Crystal record: Sc6Sb5Te (C2/m)

The starting structure is a calculated one from the Alexandria database (agm006125442).

We optimised the atoms and lattice with plane-wave r2SCAN in our DFT code, keeping the symmetry. We then ran the hybrid HSE06 (our DFT code) on the result. For comparison we relaxed it with PBEsol (our DFT code) and the machine-learned potential PET-MAD-S 1.6.

Computing times, on virtual CPUs of a shared AMD EPYC server
Method | k-points | One run
r2SCAN (our DFT code) | 6×6×5 | 1.7 min on 2 CPUs
r2SCAN (VASP) | 6×6×5 | not given
PBEsol (our DFT code) | 6×6×5 | 92 s on 1 CPU
HSE06 (our DFT code) | 6×6×5 | 2.5 min on 12 CPUs
PET-MAD-S 1.6 | n/a | under 1 s on 1 CPU
One run is the wall time to compute the 12-atom cell from scratch, at fixed geometry with those k-points, plus any analysis of its bands, orbitals and charges, which differs between methods.

HSE06 tends to make a metal's bands too wide and its moments too large, so a GGA is often nearer to measurement. The density of states is a broadened average over interpolated bands, and can be 20% or more from the value at the Fermi level itself.

Property | r2SCAN | HSE06 | PBEsol | PET-MAD-S 1.6
Formation energy (eV/atom) | −1.194 | n/a | −1.045 | −1.193
Volume per atom (Å³) | 25.44 | n/a | 24.44 | 25.66
Bulk modulus (GPa) | n/a | n/a | 72 | 63
Density of states within 0.4 eV of E_F (states/eV per atom) | 0.27 | 0.21 | 0.28 | n/a
Shear modulus (GPa) | n/a | n/a | 40 | 36
Debye temperature from elasticity (K) | n/a | n/a | 301 | 289
Highest phonon at Γ (cm⁻¹) | n/a | n/a | 236 | 214

It has no band gap in r2SCAN, and the states at the Fermi level are mainly Sc d. It has none in HSE06 either.

At 0 K, PBEsol finds no imaginary vibration at the zone centre.

The crystal is monoclinic (C2/m). Its primitive cell in extended XYZ format, in Å:
12
Lattice="3.6017 -6.2393 -0.0008 3.6017 6.2393 -0.0008 -2.4001 0 6.794" pbc="T T T"
Sc -0.044 0 5.112
Sc 4.847 0 1.681
Sc 1.178 2.118 1.672
Sc 3.625 -2.118 5.12
Sc 3.625 2.118 5.12
Sc 1.178 -2.118 1.672
Sb 0 0 0
Sb 3.602 -2.053 -0.001
Sb 3.602 2.053 -0.001
Sb 2.402 -4.154 3.396
Sb 2.402 4.154 3.396
Te 2.402 0 3.396